Computed properties of Na2LaBiSe3S (Pm)

Na2LaBiSe3S was derived from Rb2LaBiS4 (P2/m) by replacing Rb by Na, then replacing 75% of the S by Se in an ordered pattern.

r2SCAN: meta-GGA DFT (our DFT code), gave the structure
HSE06: hybrid DFT (our DFT code), at the r2SCAN geometry
PBEsol: plane-wave DFT (our DFT code), relaxed for itself
LDA: plane-wave DFT (GPAW), at the r2SCAN geometry

Computing times, on virtual CPUs of a shared AMD EPYC server
Method | k-points | One run
r2SCAN (our DFT code) | 4×7×4 | 87 s on 1 CPU
PBEsol (our DFT code) | 4×7×4 | 53 s on 1 CPU
LDA (GPAW) | 4×7×4 | not given
HSE06 (our DFT code) | 2×4×2 | 52 s on 1 CPU
One run is the wall time to compute the 8-atom cell from scratch, at fixed geometry with those k-points, plus any analysis of its bands, orbitals and charges, which differs between methods.

Spin-orbit coupling is left out of the properties listed below, though the crystal holds Bi. The formation energy's elemental references include the S8 molecule.

Band gap (eV): r2SCAN gives 1.91, HSE06 gives 2.17, PBEsol gives 1.54, LDA gives 1.45
Formation energy (eV/atom): r2SCAN gives −1.448, PBEsol gives −1.237
Volume per atom (Å³): r2SCAN gives 27.00, PBEsol gives 26.32
Mean static permittivity: PBEsol gives 30.6
Bulk modulus (GPa): PBEsol gives 38
Harmonic-mean hole mass (m_e): r2SCAN gives 0.51, PBEsol gives 0.48

In r2SCAN the gap is indirect.

At 0 K, r2SCAN finds no imaginary vibration at the zone centre. Its r2SCAN energy of mixing from Na2LaBiS4 and Na2LaBiSe4 in the P2/m structure is +10 meV/atom.

The crystal is monoclinic (Pm). Its primitive cell in POSCAR format:
Na2LaBiSe3S
1.0
-2.4597 0 6.9207
0 -4.2554 0
7.3258 0 0.0279
Se S Na La Bi
3 1 2 1 1
Direct
0.2548 0 0.7494
0.7502 0 0.2588
0.26 0.5 0.2628
0.7411 0.5 0.7314
0.9854 0 0.9904
0.5089 0.5 0.9963
0.9983 0.5 0.5088
0.5013 0 0.5021

La has 1 S at 2.88 and 5 Se at 3.00 to 3.04 Å; Bi has 2 S at 2.91 and 4 Se at 2.95 to 2.96 Å.